Relaxed structures: K2TaNbO6

In K2TaNbO6, one Nb atom in 4 was replaced by Ti, Zr or Hf. All runs used one cell of 40 atoms, in which the atoms and the lattice relaxed.

Ti substituting for Nb in K2TaNbO6 (R3m), 1 in 4, relaxed in PBE (VASP):
{"group": "R3m", "cell": {"a": 11.409, "c": 14.0}, "sites": [["K", "3a", 0, 0, 0.4897], ["K", "3a", 0, 0, 0.9949], ["K", "9b", 0.0034, 0.5017, 0.9907], ["K", "9b", 0.1687, 0.3374, 0.8259], ["Nb", "9b", 0.0018, 0.5009, 0.2455], ["O", "9b", 0.0837, 0.1673, 0.6529], ["O", "9b", 0.0851, 0.1701, 0.1523], ["O", "9b", 0.1645, 0.0823, 0.3201], ["O", "9b", 0.1661, 0.083, 0.8196], ["O", "18c", 0.0005, 0.2499, 0.4865], ["O", "18c", 0.0835, 0.4159, 0.6526], ["Ta", "3a", 0, 0, 0.7468], ["Ta", "9b", 0.0007, 0.5004, 0.7451], ["Ti", "3a", 0, 0, 0.2513]]}

Zr substituting for Nb in K2TaNbO6 (R3m), 1 in 4, spin-polarized, relaxed in PBE (VASP):
{"group": "R3m", "cell": {"a": 11.496, "c": 14.106}, "sites": [["K", "3a", 0, 0, 0.4913], ["K", "3a", 0, 0, 0.9918], ["K", "9b", 0.0008, 0.5004, 0.992], ["K", "9b", 0.1667, 0.3334, 0.8257], ["Nb", "9b", 0.0004, 0.5002, 0.2486], ["O", "9b", 0.0837, 0.1675, 0.6529], ["O", "9b", 0.0855, 0.1711, 0.1493], ["O", "9b", 0.1652, 0.0826, 0.8192], ["O", "9b", 0.1739, 0.0869, 0.3219], ["O", "18c", 0.0836, 0.4167, 0.1539], ["O", "18c", 0.0848, 0.4153, 0.6528], ["Ta", "3a", 0, 0, 0.7476], ["Ta", "9b", 0.1702, 0.3405, 0.0788], ["Zr", "3a", 0, 0, 0.2382]]}

Hf substituting for Nb in K2TaNbO6 (R3m), 1 in 4, spin-polarized, relaxed in PBE (VASP):
{"group": "R3m", "cell": {"a": 11.476, "c": 14.078}, "sites": [["Hf", "3a", 0, 0, 0.2382], ["K", "3a", 0, 0, 0.4908], ["K", "3a", 0, 0, 0.9918], ["K", "9b", 0.001, 0.5005, 0.9917], ["K", "9b", 0.1668, 0.3336, 0.8256], ["Nb", "9b", 0.0005, 0.5003, 0.248], ["O", "9b", 0.0837, 0.1674, 0.6529], ["O", "9b", 0.0853, 0.1706, 0.1505], ["O", "9b", 0.1654, 0.0827, 0.8193], ["O", "9b", 0.1726, 0.0863, 0.3221], ["O", "18c", 0.0833, 0.4165, 0.1539], ["O", "18c", 0.0848, 0.4157, 0.6529], ["Ta", "3a", 0, 0, 0.7473], ["Ta", "9b", 0.1699, 0.3399, 0.0782]]}
